Relaxed structures: TiPtS3Se

In TiPtS3Se, one S atom in 12 (site 3 of 3) was replaced by P or Sb. All runs used one cell of 24 atoms, in which the atoms and the lattice relaxed.

TiPtS3Se (P3m1), relaxed in rVV10:
{"group": "P3m1", "cell": {"a": 3.585, "c": 11.008}, "sites": [["Pt", "1a", 0, 0, 0.4915], ["S", "1b", "1/3", "2/3", 0.128], ["S", "1c", "2/3", "1/3", 0.3752], ["S", "1c", "2/3", "1/3", 0.8794], ["Se", "1b", "1/3", "2/3", 0.6215], ["Ti", "1a", 0, 0, 0.0045]]}

TiPtS3Se (P3m1), relaxed in r2SCAN+D3(BJ)-ATM:
{"group": "P3m1", "cell": {"a": 3.527, "c": 11.244}, "sites": [["Pt", "1a", 0, 0, 0.5084], ["S", "1b", "1/3", "2/3", 0.8752], ["S", "1c", "2/3", "1/3", 0.1167], ["S", "1c", "2/3", "1/3", 0.6202], ["Se", "1b", "1/3", "2/3", 0.3842], ["Ti", "1a", 0, 0, 0.9952]]}

TiPtS3Se (P3m1), relaxed in HSE06+D3(BJ):
{"group": "P3m1", "cell": {"a": 3.482, "c": 10.693}, "sites": [["Pt", "1a", 0, 0, 0.5081], ["S", "1b", "1/3", "2/3", 0.1231], ["S", "1b", "1/3", "2/3", 0.625], ["S", "1c", "2/3", "1/3", 0.8699], ["Se", "1c", "2/3", "1/3", 0.3782], ["Ti", "1a", 0, 0, 0.9957]]}

P substituting for S (site 3 of 3) in TiPtS3Se (P3m1), 1 in 12, relaxed in r2SCAN+D3(BJ):
{"group": "P3m1", "cell": {"a": 7.076, "c": 10.661}, "sites": [["P", "1a", 0, 0, 0.8701], ["Pt", "1c", "2/3", "1/3", 0.4947], ["Pt", "3d", 0.1666, 0.3332, 0.4944], ["S", "1a", 0, 0, 0.3776], ["S", "1b", "1/3", "2/3", 0.1276], ["S", "3d", 0.0001, 0.5, 0.3776], ["S", "3d", 0.3336, 0.1668, 0.1279], ["S", "3d", 0.501, 0.0019, 0.8754], ["Se", "1b", "1/3", "2/3", 0.6238], ["Se", "3d", 0.3319, 0.166, 0.6248], ["Ti", "1c", "2/3", "1/3", 0.0006], ["Ti", "3d", 0.1647, 0.3294, 0.0019]]}

P substituting for S (site 3 of 3) in TiPtS3Se (P3m1), 1 in 12, relaxed in rVV10:
{"group": "P3m1", "cell": {"a": 7.195, "c": 10.75}, "sites": [["P", "1a", 0, 0, 0.8715], ["Pt", "1c", "2/3", "1/3", 0.4935], ["Pt", "3d", 0.1666, 0.3332, 0.4933], ["S", "1a", 0, 0, 0.375], ["S", "1b", "1/3", "2/3", 0.1281], ["S", "3d", 0.0001, 0.5, 0.3749], ["S", "3d", 0.334, 0.167, 0.1287], ["S", "3d", 0.5008, 0.0017, 0.8761], ["Se", "1b", "1/3", "2/3", 0.6252], ["Se", "3d", 0.332, 0.166, 0.6261], ["Ti", "1c", "2/3", "1/3", 0.9998], ["Ti", "3d", 0.164, 0.3281, 0.0032]]}

P substituting for S (site 3 of 3) in TiPtS3Se (P3m1), 1 in 12, relaxed in r2SCAN+D3(BJ)-ATM:
{"group": "P3m1", "cell": {"a": 7.087, "c": 10.739}, "sites": [["P", "1a", 0, 0, 0.871], ["Pt", "1c", "2/3", "1/3", 0.4951], ["Pt", "3d", 0.1666, 0.3332, 0.4948], ["S", "1a", 0, 0, 0.3788], ["S", "1b", "1/3", "2/3", 0.1263], ["S", "3d", 0, 0.5, 0.3788], ["S", "3d", 0.3336, 0.1668, 0.1266], ["S", "3d", 0.501, 0.0019, 0.876], ["Se", "1b", "1/3", "2/3", 0.6231], ["Se", "3d", 0.332, 0.166, 0.624], ["Ti", "1c", "2/3", "1/3", 0.0002], ["Ti", "3d", 0.1647, 0.3295, 0.0017]]}

P substituting for S (site 3 of 3) in TiPtS3Se (P3m1), 1 in 12, relaxed in HSE06+D3(BJ):
{"group": "P3m1", "cell": {"a": 6.993, "c": 10.251}, "sites": [["P", "1a", 0, 0, 0.8629], ["Pt", "1c", "2/3", "1/3", 0.4956], ["Pt", "3d", 0.1666, 0.3332, 0.4951], ["S", "1a", 0, 0, 0.3743], ["S", "1b", "1/3", "2/3", 0.1309], ["S", "3d", 0, 0.5, 0.3744], ["S", "3d", 0.3333, 0.1666, 0.1317], ["S", "3d", 0.5012, 0.0023, 0.87], ["Se", "1b", "1/3", "2/3", 0.6286], ["Se", "3d", 0.3313, 0.1656, 0.6299], ["Ti", "1c", "2/3", "1/3", 0.0008], ["Ti", "3d", 0.1648, 0.3296, 0.0011]]}

Sb substituting for S (site 3 of 3) in TiPtS3Se (P3m1), 1 in 12, relaxed in r2SCAN+D3(BJ):
{"group": "P3m1", "cell": {"a": 7.106, "c": 10.855}, "sites": [["Pt", "1c", "2/3", "1/3", 0.4923], ["Pt", "3d", 0.1668, 0.3335, 0.496], ["S", "1a", 0, 0, 0.3809], ["S", "1b", "1/3", "2/3", 0.1324], ["S", "3d", 0.0032, 0.5016, 0.3804], ["S", "3d", 0.3285, 0.1642, 0.124], ["S", "3d", 0.5013, 0.0025, 0.8792], ["Sb", "1a", 0, 0, 0.8381], ["Se", "1b", "1/3", "2/3", 0.6229], ["Se", "3d", 0.3332, 0.1666, 0.6221], ["Ti", "1c", "2/3", "1/3", 0.0061], ["Ti", "3d", 0.1741, 0.3483, 0.0074]]}

Sb substituting for S (site 3 of 3) in TiPtS3Se (P3m1), 1 in 12, relaxed in rVV10:
{"group": "P3m1", "cell": {"a": 7.228, "c": 10.958}, "sites": [["Pt", "1c", "2/3", "1/3", 0.4897], ["Pt", "3d", 0.1668, 0.3337, 0.4936], ["S", "1a", 0, 0, 0.3773], ["S", "1b", "1/3", "2/3", 0.1353], ["S", "3d", 0.0031, 0.5015, 0.3768], ["S", "3d", 0.3282, 0.1641, 0.1253], ["S", "3d", 0.501, 0.002, 0.8812], ["Sb", "1a", 0, 0, 0.8404], ["Se", "1b", "1/3", "2/3", 0.6231], ["Se", "3d", 0.3337, 0.1668, 0.6217], ["Ti", "1c", "2/3", "1/3", 0.0079], ["Ti", "3d", 0.175, 0.3499, 0.0102]]}

Sb substituting for S (site 3 of 3) in TiPtS3Se (P3m1), 1 in 12, relaxed in r2SCAN+D3(BJ)-ATM:
{"group": "P3m1", "cell": {"a": 7.116, "c": 10.949}, "sites": [["Pt", "1c", "2/3", "1/3", 0.4931], ["Pt", "3d", 0.1668, 0.3335, 0.4968], ["S", "1a", 0, 0, 0.3827], ["S", "1b", "1/3", "2/3", 0.1304], ["S", "3d", 0.0033, 0.5017, 0.3822], ["S", "3d", 0.3283, 0.1642, 0.1222], ["S", "3d", 0.5013, 0.0026, 0.8797], ["Sb", "1a", 0, 0, 0.8381], ["Se", "1b", "1/3", "2/3", 0.6224], ["Se", "3d", 0.3332, 0.1666, 0.6216], ["Ti", "1c", "2/3", "1/3", 0.0052], ["Ti", "3d", 0.1741, 0.3482, 0.0069]]}

Sb substituting for S (site 3 of 3) in TiPtS3Se (P3m1), 1 in 12, relaxed in HSE06+D3(BJ):
{"group": "P3m1", "cell": {"a": 7.017, "c": 10.496}, "sites": [["Pt", "1c", "2/3", "1/3", 0.4899], ["Pt", "3d", 0.1668, 0.3336, 0.4952], ["S", "1a", 0, 0, 0.3771], ["S", "1b", "1/3", "2/3", 0.136], ["S", "3d", 0.0041, 0.5021, 0.376], ["S", "3d", 0.3297, 0.1649, 0.1295], ["S", "3d", 0.5014, 0.0028, 0.8759], ["Sb", "1a", 0, 0, 0.8361], ["Se", "1b", "1/3", "2/3", 0.6261], ["Se", "3d", 0.335, 0.1675, 0.6244], ["Ti", "1c", "2/3", "1/3", 0.0057], ["Ti", "3d", 0.1732, 0.3463, 0.0088]]}
